Au2CaSiTe4 (I-42m)

Au2CaSiTe4 was derived from Cu2ZnSiTe4 (I-42m) by replacing Cu by Au, then replacing Zn by Ca.

r2SCAN: meta-GGA DFT (our DFT code), gave the structure
HSE06: hybrid DFT (VASP), relaxed for itself
PBEsol: plane-wave DFT (our DFT code), relaxed for itself

Computing times, on virtual CPUs of a shared AMD EPYC server
Method | k-points | One run
r2SCAN (our DFT code) | 6×6×6 | 1.7 min on 1 CPU
PBEsol (our DFT code) | 6×6×6 | 64 s on 1 CPU
mBJ (VASP) | 6×6×6 | not given
PBE0 (our DFT code) | 3×3×3 | 1.8 min on 1 CPU
HSE06 (VASP) | 3×3×3 | not given
One run is the wall time to compute the 8-atom cell from scratch, at fixed geometry with those k-points, plus any analysis of its bands, orbitals and charges, which differs between methods. Semilocal runs correct the energies, forces and stresses of PBE0 (our DFT code) and HSE06 (VASP) for a coarse k-mesh, and a single run's time leaves them out.

A machine-learned potential finds that this structure, once disturbed, distorts and gains at least 34 meV per atom. Spin-orbit coupling is left out of the properties listed below, though the crystal holds Te. The HSE06 k-mesh is coarse, which can put its gap about 0.1 eV off.

data_Au2CaSiTe4
_symmetry_space_group_name_H-M 'I-42m'
_symmetry_Int_Tables_number 121
_cell_length_a 6.713
_cell_length_b 6.713
_cell_length_c 11.468
_cell_angle_alpha 90
_cell_angle_beta 90
_cell_angle_gamma 90
loop_
_atom_site_label
_atom_site_fract_x
_atom_site_fract_y
_atom_site_fract_z
Si1 0 0 0.5
Au1 0 0.5 0.25
Ca1 0 0 0
Te1 0.2852 0.2852 0.1306

Property | r2SCAN | HSE06 | PBEsol
Band gap (eV) | 0.60 | 1.09 | 0.25
Formation energy (eV/atom) | −0.421 | −0.459 | −0.315
Volume per atom (Å³) | 32.30 | 32.33 | 31.48
Harmonic-mean electron mass (m_e) | 0.084 | 0.103 | n/a
Harmonic-mean hole mass (m_e) | 0.33 | 0.34 | n/a

In r2SCAN the gap is indirect; the valence edge is mainly Te p and Au d; the conduction edge is mainly Au s and Te s. PBE0 typically makes a semiconductor's gap 0.5 eV too wide. The hybrid PBE0 in our DFT code disagrees on the band gap, giving 1.75 eV.

At 0 K, r2SCAN finds it unstable, with imaginary vibration at the zone centre (down to 29i cm⁻¹).